Relaxed structures: Sc6MoO12

In Sc6MoO12, one Sc atom in 18 was replaced by Mn or Sn. All runs used one cell of 57 atoms, in which the atoms and the lattice relaxed.

Mn substituting for Sc in Sc6MoO12 (R-3), 1 in 18, spin-polarized, relaxed in HSE06 (doubtful: the result may have an error that comes from the set-up or the analysis):
57
Lattice="-0.0043 -0.0389 -8.666 9.271 -0.0489 0.0046 -4.5932 -7.9333 -0.0378" pbc="T T T"
Sc 3.807 -4.747 -8.375
Sc 6.786 -2.476 -8.426
Sc 3.351 -1.006 -8.42
O 5.427 -0.979 -8.155
O 5.759 -4.258 -8.097
O 2.756 -2.931 -8.105
O -3.003 -7.797 -7.68
O 3.711 -6.75 -7.569
O -0.652 -1.478 -7.636
O 0.915 -6.582 -6.885
O -1.59 -5.529 -6.849
O 0.619 -3.849 -6.839
O 6.529 -2.47 -6.316
O 3.544 -1.193 -6.309
O 3.827 -4.571 -6.22
Sc 6.093 -4.436 -5.963
Sc 2.492 -3.018 -5.983
Sc 5.493 -0.711 -6.022
Mo 0.043 -5.353 -5.82
Mn 3.555 -6.406 -5.672
Sc -2.392 -7.719 -5.581
Sc -0.836 -2.042 -5.558
O 1.139 -1.6 -5.253
O 7.421 -0.177 -5.303
O 5.595 -6.287 -5.238
O -0.605 -6.81 -4.768
O -1.127 -4.022 -4.824
O 1.383 -5.007 -4.676
O 5.573 -3.964 -3.92
O 3.032 -2.912 -3.888
O 5.321 -1.244 -3.944
O 3.519 -6.345 -3.646
O -2.69 -7.786 -3.426
O -0.789 -1.707 -3.443
Sc 5.522 -6.02 -3.172
Sc 1.317 -1.759 -3.163
Sc 7.121 -0.246 -3.189
Mo 4.669 -2.693 -2.863
Sc -0.818 -7.274 -2.682
Sc 2.217 -4.985 -2.705
Sc -1.305 -3.583 -2.695
O 1.175 -6.839 -2.413
O -1.899 -5.495 -2.382
O 0.771 -3.592 -2.361
O 3.705 -1.4 -1.853
O 4.037 -4.135 -1.824
O 6.233 -2.508 -1.837
O 7.716 -0.177 -1.061
O 5.265 -6.506 -1.048
O 0.962 -1.292 -1.033
O -0.75 -7.024 -0.572
O 1.945 -5.125 -0.562
O -1.113 -3.757 -0.54
Sc 1.335 -7.032 -0.313
Sc -2.15 -5.565 -0.229
Sc 0.871 -3.373 -0.242
Mo 0.026 -0.046 -0.027

Mn substituting for Sc in Sc6MoO12 (R-3), 1 in 18, spin-polarized, relaxed in PBEsol (doubtful: the result may have an error that comes from the set-up or the analysis):
57
Lattice="-0.0129 -0.038 -8.6415 9.2443 -0.0408 0.0137 -4.5868 -7.8977 -0.0416" pbc="T T T"
Sc 6.766 -2.446 -8.387
Sc 3.314 -0.996 -8.382
Sc 3.782 -4.721 -8.349
O 5.728 -4.218 -8.071
O 2.742 -2.927 -8.076
O 5.388 -0.973 -8.128
O -2.985 -7.758 -7.653
O -0.657 -1.497 -7.609
O 3.704 -6.72 -7.513
O 0.916 -6.547 -6.893
O -1.615 -5.517 -6.836
O 0.594 -3.802 -6.828
O 6.494 -2.442 -6.281
O 3.526 -1.206 -6.278
O 3.823 -4.543 -6.189
Sc 6.057 -4.409 -5.953
Sc 2.456 -3.02 -5.963
Sc 5.462 -0.671 -6.009
Mo 0.029 -5.318 -5.801
Sc -2.388 -7.686 -5.565
Mn 3.543 -6.368 -5.632
Sc -0.842 -2.039 -5.541
O 7.395 -0.168 -5.279
O 5.551 -6.26 -5.224
O 1.127 -1.583 -5.239
O -0.593 -6.806 -4.755
O -1.134 -4.01 -4.801
O 1.415 -4.972 -4.674
O 5.574 -3.949 -3.914
O 3.006 -2.906 -3.874
O 5.294 -1.216 -3.936
O 3.503 -6.318 -3.631
O -2.697 -7.742 -3.419
O -0.787 -1.696 -3.434
Sc 5.5 -5.972 -3.157
Sc 1.304 -1.75 -3.151
Sc 7.086 -0.242 -3.176
Mo 4.649 -2.669 -2.854
Sc -0.826 -7.25 -2.672
Sc 2.215 -4.95 -2.695
Sc -1.319 -3.558 -2.674
O 1.159 -6.788 -2.417
O -1.892 -5.475 -2.381
O 0.75 -3.581 -2.361
O 4.031 -4.138 -1.808
O 6.229 -2.472 -1.819
O 3.676 -1.386 -1.828
O 7.675 -0.175 -1.057
O 5.242 -6.447 -1.048
O 0.979 -1.294 -1.036
O -0.752 -6.988 -0.572
O 1.935 -5.094 -0.559
O -1.116 -3.751 -0.536
Sc 1.311 -6.999 -0.325
Sc -2.158 -5.542 -0.236
Sc 0.863 -3.337 -0.248
Mo 0.018 -0.032 -0.017

Mn substituting for Sc in Sc6MoO12 (R-3), 1 in 18, spin-polarized, relaxed in r2SCAN (doubtful: the result may have an error that comes from the set-up or the analysis):
57
Lattice="-0.0095 -0.0368 -8.6815 9.283 -0.0422 0.0101 -4.605 -7.9411 -0.0387" pbc="T T T"
Sc 3.804 -4.744 -8.397
Sc 6.792 -2.464 -8.435
Sc 3.337 -1.003 -8.427
O 5.42 -0.979 -8.169
O 5.756 -4.246 -8.112
O 2.757 -2.936 -8.117
O -3.006 -7.796 -7.688
O 3.704 -6.752 -7.57
O -0.657 -1.494 -7.647
O 0.917 -6.586 -6.91
O -1.609 -5.538 -6.864
O 0.604 -3.831 -6.854
O 6.528 -2.463 -6.315
O 3.544 -1.201 -6.311
O 3.839 -4.566 -6.225
Sc 6.082 -4.433 -5.977
Sc 2.478 -3.031 -5.989
Sc 5.49 -0.693 -6.032
Mo 0.034 -5.35 -5.826
Mn 3.546 -6.401 -5.668
Sc -2.403 -7.725 -5.589
Sc -0.839 -2.047 -5.571
O 1.135 -1.594 -5.263
O 7.428 -0.17 -5.309
O 5.583 -6.291 -5.247
O -0.599 -6.827 -4.774
O -1.126 -4.03 -4.823
O 1.422 -5 -4.702
O 5.595 -3.966 -3.927
O 3.028 -2.913 -3.894
O 5.318 -1.226 -3.95
O 3.52 -6.354 -3.64
O -2.704 -7.788 -3.43
O -0.791 -1.706 -3.449
Sc 5.522 -6.01 -3.17
Sc 1.312 -1.757 -3.163
Sc 7.123 -0.245 -3.188
Mo 4.669 -2.685 -2.868
Sc -0.826 -7.285 -2.684
Sc 2.217 -4.985 -2.71
Sc -1.319 -3.583 -2.695
O 1.166 -6.833 -2.421
O -1.901 -5.502 -2.389
O 0.762 -3.598 -2.371
O 4.045 -4.153 -1.825
O 6.25 -2.492 -1.834
O 3.695 -1.396 -1.844
O 7.713 -0.18 -1.062
O 5.263 -6.492 -1.049
O 0.978 -1.297 -1.035
O -0.755 -7.027 -0.57
O 1.941 -5.125 -0.56
O -1.117 -3.767 -0.538
Sc 1.325 -7.036 -0.314
Sc -2.16 -5.572 -0.231
Sc 0.867 -3.364 -0.243
Mo 0.02 -0.037 -0.02

Sn substituting for Sc in Sc6MoO12 (R-3), 1 in 18, spin-polarized, relaxed in HSE06:
57
Lattice="-0.0106 -0.0168 -8.7026 9.2721 -0.0245 0.0111 -4.615 -7.9525 -0.021" pbc="T T T"
Sc 3.82 -4.686 -8.485
Sc 6.793 -2.403 -8.49
Sc 3.344 -0.969 -8.466
O 5.767 -4.189 -8.164
O 2.72 -2.884 -8.164
O 5.388 -0.978 -8.192
O -3.059 -7.822 -7.679
O 3.682 -6.677 -7.627
O -0.649 -1.438 -7.635
O 1.005 -6.658 -6.877
O -1.688 -5.585 -6.837
O 0.6 -3.836 -6.827
O 3.879 -4.411 -6.325
O 6.539 -2.447 -6.35
O 3.509 -1.128 -6.343
Sc 5.47 -0.672 -6.051
Sc 6.055 -4.38 -6.01
Sc 2.461 -2.943 -6.043
Mo -0.011 -5.34 -5.842
Sc -2.431 -7.666 -5.6
Sn 3.345 -6.258 -5.595
Sc -0.842 -2.036 -5.558
O 5.398 -6.281 -5.264
O 1.125 -1.548 -5.273
O 7.375 -0.189 -5.241
O -0.603 -6.786 -4.761
O 1.727 -5.165 -4.82
O -1.097 -3.996 -4.796
O 3.06 -2.825 -3.959
O 5.288 -1.229 -3.964
O 5.548 -3.975 -3.935
O -2.709 -7.758 -3.451
O 3.539 -6.465 -3.419
O -0.761 -1.716 -3.438
Sc 1.318 -1.726 -3.178
Sc 5.499 -6.003 -3.1
Sc 7.08 -0.34 -3.069
Mo 4.631 -2.67 -2.921
Sc -0.842 -7.281 -2.663
Sc 2.17 -5.076 -2.689
Sc -1.292 -3.584 -2.703
O 1.13 -6.869 -2.374
O -1.906 -5.493 -2.362
O 0.802 -3.596 -2.398
O 4.012 -4.115 -1.857
O 6.257 -2.446 -1.9
O 3.679 -1.391 -1.863
O 0.929 -1.271 -1.063
O 5.254 -6.483 -1.004
O 7.671 -0.207 -0.992
O 1.929 -5.127 -0.554
O -0.781 -7.033 -0.542
O -1.096 -3.751 -0.537
Sc 0.879 -3.383 -0.258
Sc 1.316 -7.039 -0.222
Sc -2.151 -5.553 -0.219
Mo 0.028 -0.049 -0.003

Sn substituting for Sc in Sc6MoO12 (R-3), 1 in 18, spin-polarized, relaxed in PBEsol:
57
Lattice="-0.0066 -0.0054 -8.6862 9.227 -0.0132 0.0069 -4.6022 -7.941 -0.0084" pbc="T T T"
Mo 0.015 -0.039 -8.678
Sc 3.793 -4.652 -8.467
Sc 6.776 -2.369 -8.465
Sc 3.305 -0.938 -8.445
O 5.359 -0.949 -8.167
O 5.737 -4.153 -8.144
O 2.719 -2.865 -8.147
O -3.028 -7.778 -7.634
O 3.63 -6.644 -7.628
O -0.637 -1.48 -7.626
O 0.998 -6.609 -6.854
O -1.661 -5.552 -6.839
O 0.595 -3.801 -6.815
O 3.863 -4.38 -6.307
O 6.498 -2.427 -6.327
O 3.493 -1.128 -6.324
Sc 6.021 -4.361 -6.01
Sc 2.438 -2.923 -6.04
Sc 5.443 -0.658 -6.046
Mo -0.017 -5.32 -5.819
Sc -2.423 -7.663 -5.558
Sn 3.318 -6.236 -5.567
Sc -0.829 -2.042 -5.554
O 5.383 -6.252 -5.257
O 1.119 -1.523 -5.263
O 7.344 -0.199 -5.239
O 1.673 -5.131 -4.782
O -1.082 -3.998 -4.775
O -0.608 -6.777 -4.738
O 3.026 -2.829 -3.96
O 5.249 -1.19 -3.962
O 5.553 -3.958 -3.934
O -2.708 -7.74 -3.429
O 3.512 -6.452 -3.404
O -0.753 -1.717 -3.434
Sc 1.314 -1.723 -3.156
Sc 5.474 -5.969 -3.092
Sc 7.038 -0.339 -3.073
Mo 4.605 -2.656 -2.914
Sc -1.301 -3.57 -2.68
Sc -0.842 -7.281 -2.641
Sc 2.158 -5.053 -2.65
O 1.121 -6.842 -2.359
O -1.883 -5.489 -2.362
O 0.783 -3.586 -2.386
O 6.236 -2.42 -1.886
O 3.989 -4.121 -1.847
O 3.647 -1.379 -1.845
O 0.965 -1.278 -1.065
O 5.237 -6.444 -1.017
O 7.618 -0.216 -1.008
O -0.775 -7.015 -0.531
O 1.898 -5.101 -0.539
O -1.104 -3.756 -0.539
Sc 0.857 -3.33 -0.255
Sc 1.315 -7.026 -0.227
Sc -2.158 -5.547 -0.234

Sn substituting for Sc in Sc6MoO12 (R-3), 1 in 18, spin-polarized, relaxed in r2SCAN:
57
Lattice="-0.009 -0.0133 -8.7179 9.2831 -0.0214 0.0095 -4.6231 -7.968 -0.0169" pbc="T T T"
Sc 3.823 -4.685 -8.5
Sc 6.806 -2.397 -8.501
Sc 3.337 -0.962 -8.481
O 5.77 -4.187 -8.18
O 2.731 -2.885 -8.181
O 5.391 -0.973 -8.207
O -3.05 -7.828 -7.685
O 3.686 -6.687 -7.642
O -0.646 -1.456 -7.649
O 1.03 -6.657 -6.884
O -1.694 -5.595 -6.849
O 0.599 -3.822 -6.838
O 6.54 -2.445 -6.356
O 3.515 -1.134 -6.351
O 3.88 -4.415 -6.332
Sc 2.461 -2.943 -6.054
Sc 5.474 -0.666 -6.061
Sc 6.062 -4.386 -6.023
Mo -0.008 -5.344 -5.844
Sc -2.433 -7.678 -5.605
Sn 3.341 -6.267 -5.602
Sc -0.838 -2.043 -5.571
O 5.401 -6.292 -5.278
O 1.125 -1.54 -5.284
O 7.39 -0.192 -5.256
O -0.6 -6.815 -4.771
O 1.72 -5.162 -4.815
O -1.106 -4.004 -4.801
O 3.051 -2.839 -3.968
O 5.292 -1.217 -3.973
O 5.566 -3.983 -3.947
O -2.718 -7.769 -3.451
O 3.541 -6.477 -3.424
O -0.759 -1.718 -3.441
Sc 1.324 -1.728 -3.178
Sc 5.504 -6.005 -3.108
Sc 7.087 -0.339 -3.081
Mo 4.636 -2.672 -2.924
Sc -0.844 -7.296 -2.667
Sc 2.174 -5.078 -2.683
Sc -1.298 -3.589 -2.703
O 1.13 -6.875 -2.379
O -1.903 -5.505 -2.369
O 0.796 -3.604 -2.401
O 4.017 -4.136 -1.857
O 6.269 -2.444 -1.897
O 3.67 -1.389 -1.863
O 0.949 -1.28 -1.065
O 5.262 -6.487 -1.015
O 7.673 -0.214 -1.002
O -0.779 -7.042 -0.538
O 1.923 -5.133 -0.545
O -1.101 -3.764 -0.533
Sc 0.874 -3.374 -0.254
Sc 1.316 -7.052 -0.224
Sc -2.157 -5.565 -0.218
Mo 0.025 -0.042 -0.002
